Relaxed structures: TeSe3O8

A uniaxial stress strained TeSe3O8 along [010]. Positive strain is tensile. Indices refer to the conventional cell of the ordered crystal (Ama2). On the tetragonal axes of the simpler crystal in which Te and Se aren't told apart, [010] is of the type <110>. The atoms and the rest of the lattice relaxed, so that the only stress is the imposed one.

TeSe3O8 (Ama2), relaxed in SCAN+rVV10 (VASP):
{"group": "Ama2", "cell": {"a": 5.125, "b": 11.743, "c": 11.729}, "sites": [["O", "4a", 0, 0, 0.1324], ["O", "4a", 0, 0, 0.8598], ["O", "4b", 0.25, 0.1325, 0.7009], ["O", "4b", 0.25, 0.1928, 0.1346], ["O", "4b", 0.25, 0.3084, 0.3646], ["O", "4b", 0.25, 0.3708, 0.7989], ["O", "8c", 0.0047, 0.1407, 0.5063], ["Se", "4b", 0.25, 0.0754, 0.2118], ["Se", "4b", 0.25, 0.2129, 0.5846], ["Se", "4b", 0.25, 0.4225, 0.2821], ["Te", "4b", 0.25, 0.2707, 0.9175]]}

TeSe3O8 (Ama2), relaxed in r2SCAN+rVV10+SOC (our DFT code):
{"group": "Ama2", "cell": {"a": 5.127, "b": 11.804, "c": 11.779}, "sites": [["O", "4a", 0, 0, 0.1339], ["O", "4a", 0, 0, 0.8582], ["O", "4b", 0.25, 0.1338, 0.6995], ["O", "4b", 0.25, 0.1911, 0.1359], ["O", "4b", 0.25, 0.3101, 0.3632], ["O", "4b", 0.25, 0.369, 0.8001], ["O", "8c", 0.0052, 0.1427, 0.5065], ["Se", "4b", 0.25, 0.075, 0.2121], ["Se", "4b", 0.25, 0.2136, 0.5846], ["Se", "4b", 0.25, 0.423, 0.2817], ["Te", "4b", 0.25, 0.2701, 0.9178]]}

TeSe3O8 (Ama2), -1% uniaxial strain along [010], relaxed in r2SCAN+D3(BJ) (our DFT code):
{"group": "Ama2", "cell": {"a": 5.136, "b": 11.763, "c": 11.881}, "sites": [["O", "4a", 0, 0, 0.1346], ["O", "4a", 0, 0, 0.8574], ["O", "4b", 0.25, 0.1333, 0.698], ["O", "4b", 0.25, 0.1914, 0.1359], ["O", "4b", 0.25, 0.3098, 0.363], ["O", "4b", 0.25, 0.3697, 0.8016], ["O", "8c", 0.0054, 0.1418, 0.5065], ["Se", "4b", 0.25, 0.0753, 0.2118], ["Se", "4b", 0.25, 0.2127, 0.584], ["Se", "4b", 0.25, 0.4227, 0.282], ["Te", "4b", 0.25, 0.2713, 0.9186]]}

TeSe3O8 (Ama2), -1% uniaxial strain along [010], relaxed in rVV10 (our DFT code):
{"group": "Ama2", "cell": {"a": 5.243, "b": 11.821, "c": 11.947}, "sites": [["O", "4a", 0, 0, 0.127], ["O", "4a", 0, 0, 0.865], ["O", "4b", 0.25, 0.1299, 0.7018], ["O", "4b", 0.25, 0.1952, 0.1321], ["O", "4b", 0.25, 0.3059, 0.3669], ["O", "4b", 0.25, 0.3735, 0.7977], ["O", "8c", 0.005, 0.1343, 0.5067], ["Se", "4b", 0.25, 0.0758, 0.2073], ["Se", "4b", 0.25, 0.2084, 0.5843], ["Se", "4b", 0.25, 0.422, 0.2864], ["Te", "4b", 0.25, 0.2756, 0.9182]]}

TeSe3O8 (Ama2), -1% uniaxial strain along [010], relaxed in SCAN+rVV10 (VASP):
{"group": "Ama2", "cell": {"a": 5.126, "b": 11.627, "c": 11.78}, "sites": [["O", "4a", 0, 0, 0.1328], ["O", "4a", 0, 0, 0.8593], ["O", "4b", 0.25, 0.1319, 0.7003], ["O", "4b", 0.25, 0.1944, 0.1348], ["O", "4b", 0.25, 0.3069, 0.3645], ["O", "4b", 0.25, 0.3715, 0.7994], ["O", "8c", 0.0048, 0.1391, 0.5063], ["Se", "4b", 0.25, 0.076, 0.2121], ["Se", "4b", 0.25, 0.2123, 0.5841], ["Se", "4b", 0.25, 0.4218, 0.2819], ["Te", "4b", 0.25, 0.2712, 0.9182]]}

TeSe3O8 (Ama2), -1% uniaxial strain along [010], relaxed in r2SCAN+rVV10+SOC (our DFT code):
{"group": "Ama2", "cell": {"a": 5.128, "b": 11.687, "c": 11.833}, "sites": [["O", "4a", 0, 0, 0.1343], ["O", "4a", 0, 0, 0.8577], ["O", "4b", 0.25, 0.1331, 0.6989], ["O", "4b", 0.25, 0.1928, 0.136], ["O", "4b", 0.25, 0.3085, 0.3632], ["O", "4b", 0.25, 0.3697, 0.8006], ["O", "8c", 0.0053, 0.1409, 0.5065], ["Se", "4b", 0.25, 0.0757, 0.2123], ["Se", "4b", 0.25, 0.2129, 0.584], ["Se", "4b", 0.25, 0.4222, 0.2815], ["Te", "4b", 0.25, 0.2707, 0.9185]]}

TeSe3O8 (Ama2), -1% uniaxial strain along [010], relaxed in HSE06+D3(BJ) (our DFT code):
{"group": "Ama2", "cell": {"a": 5.094, "b": 11.662, "c": 11.796}, "sites": [["O", "4a", 0, 0, 0.1328], ["O", "4a", 0, 0, 0.8594], ["O", "4b", 0.25, 0.1319, 0.699], ["O", "4b", 0.25, 0.1917, 0.1337], ["O", "4b", 0.25, 0.3091, 0.3646], ["O", "4b", 0.25, 0.3716, 0.8007], ["O", "8c", 0.0057, 0.1393, 0.5067], ["Se", "4b", 0.25, 0.0749, 0.2094], ["Se", "4b", 0.25, 0.2103, 0.5837], ["Se", "4b", 0.25, 0.4233, 0.2844], ["Te", "4b", 0.25, 0.2737, 0.9188]]}

TeSe3O8 (Ama2), -2% uniaxial strain along [010], relaxed in r2SCAN+D3(BJ) (our DFT code):
{"group": "Ama2", "cell": {"a": 5.137, "b": 11.644, "c": 11.942}, "sites": [["O", "4a", 0, 0, 0.1353], ["O", "4a", 0, 0, 0.8567], ["O", "4b", 0.25, 0.1325, 0.6972], ["O", "4b", 0.25, 0.1931, 0.1361], ["O", "4b", 0.25, 0.3082, 0.363], ["O", "4b", 0.25, 0.3704, 0.8022], ["O", "8c", 0.0055, 0.1401, 0.5065], ["Se", "4b", 0.25, 0.0761, 0.212], ["Se", "4b", 0.25, 0.212, 0.5833], ["Se", "4b", 0.25, 0.4218, 0.2817], ["Te", "4b", 0.25, 0.2719, 0.9194]]}

TeSe3O8 (Ama2), -2% uniaxial strain along [010], relaxed in rVV10 (our DFT code):
{"group": "Ama2", "cell": {"a": 5.244, "b": 11.702, "c": 12.01}, "sites": [["O", "4a", 0, 0, 0.1278], ["O", "4a", 0, 0, 0.8642], ["O", "4b", 0.25, 0.1293, 0.7009], ["O", "4b", 0.25, 0.1969, 0.1324], ["O", "4b", 0.25, 0.3042, 0.3667], ["O", "4b", 0.25, 0.3741, 0.7985], ["O", "8c", 0.0051, 0.1327, 0.5066], ["Se", "4b", 0.25, 0.0766, 0.2077], ["Se", "4b", 0.25, 0.2079, 0.5836], ["Se", "4b", 0.25, 0.4212, 0.286], ["Te", "4b", 0.25, 0.2761, 0.9189]]}

TeSe3O8 (Ama2), -2% uniaxial strain along [010], relaxed in SCAN+rVV10 (VASP):
{"group": "Ama2", "cell": {"a": 5.128, "b": 11.51, "c": 11.837}, "sites": [["O", "4a", 0, 0, 0.1334], ["O", "4a", 0, 0, 0.8586], ["O", "4b", 0.25, 0.1313, 0.6997], ["O", "4b", 0.25, 0.196, 0.135], ["O", "4b", 0.25, 0.3053, 0.3643], ["O", "4b", 0.25, 0.3723, 0.8002], ["O", "8c", 0.005, 0.1375, 0.5063], ["Se", "4b", 0.25, 0.0767, 0.2123], ["Se", "4b", 0.25, 0.2118, 0.5835], ["Se", "4b", 0.25, 0.4211, 0.2815], ["Te", "4b", 0.25, 0.2717, 0.919]]}

TeSe3O8 (Ama2), -2% uniaxial strain along [010], relaxed in r2SCAN+rVV10+SOC (our DFT code):
{"group": "Ama2", "cell": {"a": 5.129, "b": 11.569, "c": 11.892}, "sites": [["O", "4a", 0, 0, 0.1349], ["O", "4a", 0, 0, 0.8571], ["O", "4b", 0.25, 0.1324, 0.6981], ["O", "4b", 0.25, 0.1944, 0.1362], ["O", "4b", 0.25, 0.3069, 0.3632], ["O", "4b", 0.25, 0.3704, 0.8013], ["O", "8c", 0.0053, 0.1392, 0.5064], ["Se", "4b", 0.25, 0.0764, 0.2125], ["Se", "4b", 0.25, 0.2122, 0.5833], ["Se", "4b", 0.25, 0.4214, 0.2813], ["Te", "4b", 0.25, 0.2713, 0.9193]]}

TeSe3O8 (Ama2), -2% uniaxial strain along [010], relaxed in HSE06+D3(BJ) (our DFT code):
{"group": "Ama2", "cell": {"a": 5.095, "b": 11.544, "c": 11.854}, "sites": [["O", "4a", 0, 0, 0.1335], ["O", "4a", 0, 0, 0.8587], ["O", "4b", 0.25, 0.1312, 0.6982], ["O", "4b", 0.25, 0.1934, 0.134], ["O", "4b", 0.25, 0.3076, 0.3645], ["O", "4b", 0.25, 0.3722, 0.8014], ["O", "8c", 0.0057, 0.1377, 0.5067], ["Se", "4b", 0.25, 0.0756, 0.2098], ["Se", "4b", 0.25, 0.2097, 0.583], ["Se", "4b", 0.25, 0.4224, 0.284], ["Te", "4b", 0.25, 0.2742, 0.9196]]}

TeSe3O8 (Ama2), -3% uniaxial strain along [010], relaxed in r2SCAN+D3(BJ) (our DFT code):
{"group": "Ama2", "cell": {"a": 5.139, "b": 11.525, "c": 12.008}, "sites": [["O", "4a", 0, 0, 0.136], ["O", "4a", 0, 0, 0.8559], ["O", "4b", 0.25, 0.1319, 0.6964], ["O", "4b", 0.25, 0.1948, 0.1364], ["O", "4b", 0.25, 0.3066, 0.3629], ["O", "4b", 0.25, 0.371, 0.803], ["O", "8c", 0.0056, 0.1385, 0.5064], ["Se", "4b", 0.25, 0.0768, 0.2124], ["Se", "4b", 0.25, 0.2114, 0.5826], ["Se", "4b", 0.25, 0.421, 0.2814], ["Te", "4b", 0.25, 0.2723, 0.9202]]}

TeSe3O8 (Ama2), -3% uniaxial strain along [010], relaxed in rVV10 (our DFT code):
{"group": "Ama2", "cell": {"a": 5.247, "b": 11.583, "c": 12.079}, "sites": [["O", "4a", 0, 0, 0.1287], ["O", "4a", 0, 0, 0.8632], ["O", "4b", 0.25, 0.1287, 0.7], ["O", "4b", 0.25, 0.1985, 0.1328], ["O", "4b", 0.25, 0.3026, 0.3665], ["O", "4b", 0.25, 0.3747, 0.7993], ["O", "8c", 0.0052, 0.1313, 0.5065], ["Se", "4b", 0.25, 0.0773, 0.2082], ["Se", "4b", 0.25, 0.2074, 0.583], ["Se", "4b", 0.25, 0.4203, 0.2855], ["Te", "4b", 0.25, 0.2764, 0.9197]]}

TeSe3O8 (Ama2), -3% uniaxial strain along [010], relaxed in SCAN+rVV10 (VASP):
{"group": "Ama2", "cell": {"a": 5.13, "b": 11.392, "c": 11.899}, "sites": [["O", "4a", 0, 0, 0.1341], ["O", "4a", 0, 0, 0.8579], ["O", "4b", 0.25, 0.1308, 0.6988], ["O", "4b", 0.25, 0.1976, 0.1352], ["O", "4b", 0.25, 0.3037, 0.3641], ["O", "4b", 0.25, 0.3729, 0.801], ["O", "8c", 0.0051, 0.136, 0.5063], ["Se", "4b", 0.25, 0.0774, 0.2126], ["Se", "4b", 0.25, 0.2114, 0.5828], ["Se", "4b", 0.25, 0.4203, 0.2811], ["Te", "4b", 0.25, 0.2721, 0.9198]]}

TeSe3O8 (Ama2), -3% uniaxial strain along [010], relaxed in r2SCAN+rVV10+SOC (our DFT code):
{"group": "Ama2", "cell": {"a": 5.13, "b": 11.451, "c": 11.957}, "sites": [["O", "4a", 0, 0, 0.1357], ["O", "4a", 0, 0, 0.8563], ["O", "4b", 0.25, 0.1317, 0.6972], ["O", "4b", 0.25, 0.1961, 0.1364], ["O", "4b", 0.25, 0.3053, 0.3631], ["O", "4b", 0.25, 0.371, 0.802], ["O", "8c", 0.0054, 0.1376, 0.5063], ["Se", "4b", 0.25, 0.0772, 0.2129], ["Se", "4b", 0.25, 0.2116, 0.5826], ["Se", "4b", 0.25, 0.4205, 0.281], ["Te", "4b", 0.25, 0.2717, 0.9201]]}

TeSe3O8 (Ama2), -3% uniaxial strain along [010], relaxed in HSE06+D3(BJ) (our DFT code):
{"group": "Ama2", "cell": {"a": 5.096, "b": 11.427, "c": 11.918}, "sites": [["O", "4a", 0, 0, 0.1344], ["O", "4a", 0, 0, 0.8578], ["O", "4b", 0.25, 0.1306, 0.6973], ["O", "4b", 0.25, 0.1951, 0.1344], ["O", "4b", 0.25, 0.306, 0.3643], ["O", "4b", 0.25, 0.3728, 0.8022], ["O", "8c", 0.0058, 0.1362, 0.5066], ["Se", "4b", 0.25, 0.0764, 0.2102], ["Se", "4b", 0.25, 0.2092, 0.5824], ["Se", "4b", 0.25, 0.4216, 0.2836], ["Te", "4b", 0.25, 0.2746, 0.9203]]}

TeSe3O8 (Ama2), -3% uniaxial strain along [010], other dimensions held, relaxed in r2SCAN+D3(BJ) (our DFT code):
{"group": "Ama2", "cell": {"a": 5.136, "b": 11.525, "c": 11.821}, "sites": [["O", "4a", 0, 0, 0.1333], ["O", "4a", 0, 0, 0.8587], ["O", "4b", 0.25, 0.1321, 0.699], ["O", "4b", 0.25, 0.1949, 0.1355], ["O", "4b", 0.25, 0.3064, 0.364], ["O", "4b", 0.25, 0.3711, 0.8004], ["O", "8c", 0.0055, 0.1379, 0.5064], ["Se", "4b", 0.25, 0.0761, 0.2116], ["Se", "4b", 0.25, 0.2114, 0.5831], ["Se", "4b", 0.25, 0.4217, 0.2823], ["Te", "4b", 0.25, 0.2721, 0.9194]]}

TeSe3O8 (Ama2), -3% uniaxial strain along [010], other dimensions held, relaxed in rVV10 (our DFT code):
{"group": "Ama2", "cell": {"a": 5.242, "b": 11.583, "c": 11.891}, "sites": [["O", "4a", 0, 0, 0.1262], ["O", "4a", 0, 0, 0.8658], ["O", "4b", 0.25, 0.129, 0.7026], ["O", "4b", 0.25, 0.1986, 0.132], ["O", "4b", 0.25, 0.3025, 0.3675], ["O", "4b", 0.25, 0.3746, 0.7967], ["O", "8c", 0.0052, 0.1309, 0.5065], ["Se", "4b", 0.25, 0.0766, 0.2076], ["Se", "4b", 0.25, 0.2076, 0.5835], ["Se", "4b", 0.25, 0.421, 0.2862], ["Te", "4b", 0.25, 0.2759, 0.9189]]}

TeSe3O8 (Ama2), -3% uniaxial strain along [010], other dimensions held, relaxed in SCAN+rVV10 (VASP):
{"group": "Ama2", "cell": {"a": 5.125, "b": 11.392, "c": 11.73}, "sites": [["O", "4a", 0, 0, 0.1316], ["O", "4a", 0, 0, 0.8604], ["O", "4b", 0.25, 0.131, 0.7012], ["O", "4b", 0.25, 0.1978, 0.1343], ["O", "4b", 0.25, 0.3035, 0.365], ["O", "4b", 0.25, 0.373, 0.7987], ["O", "8c", 0.0051, 0.1355, 0.5063], ["Se", "4b", 0.25, 0.0767, 0.212], ["Se", "4b", 0.25, 0.2114, 0.5833], ["Se", "4b", 0.25, 0.4209, 0.2819], ["Te", "4b", 0.25, 0.2718, 0.9191]]}

TeSe3O8 (Ama2), -3% uniaxial strain along [010], other dimensions held, relaxed in r2SCAN+rVV10+SOC (our DFT code):
{"group": "Ama2", "cell": {"a": 5.127, "b": 11.451, "c": 11.779}, "sites": [["O", "4a", 0, 0, 0.133], ["O", "4a", 0, 0, 0.859], ["O", "4b", 0.25, 0.1319, 0.6997], ["O", "4b", 0.25, 0.1963, 0.1355], ["O", "4b", 0.25, 0.3051, 0.3641], ["O", "4b", 0.25, 0.3711, 0.7996], ["O", "8c", 0.0054, 0.137, 0.5063], ["Se", "4b", 0.25, 0.0765, 0.212], ["Se", "4b", 0.25, 0.2115, 0.5831], ["Se", "4b", 0.25, 0.4213, 0.2819], ["Te", "4b", 0.25, 0.2716, 0.9193]]}

TeSe3O8 (Ama2), -3% uniaxial strain along [010], other dimensions held, relaxed in HSE06+D3(BJ) (our DFT code):
{"group": "Ama2", "cell": {"a": 5.093, "b": 11.427, "c": 11.743}, "sites": [["O", "4a", 0, 0, 0.132], ["O", "4a", 0, 0, 0.8602], ["O", "4b", 0.25, 0.131, 0.6997], ["O", "4b", 0.25, 0.1952, 0.1337], ["O", "4b", 0.25, 0.3059, 0.3652], ["O", "4b", 0.25, 0.3727, 0.7997], ["O", "8c", 0.0057, 0.1358, 0.5066], ["Se", "4b", 0.25, 0.0757, 0.2096], ["Se", "4b", 0.25, 0.2094, 0.5828], ["Se", "4b", 0.25, 0.4222, 0.2843], ["Te", "4b", 0.25, 0.2742, 0.9195]]}
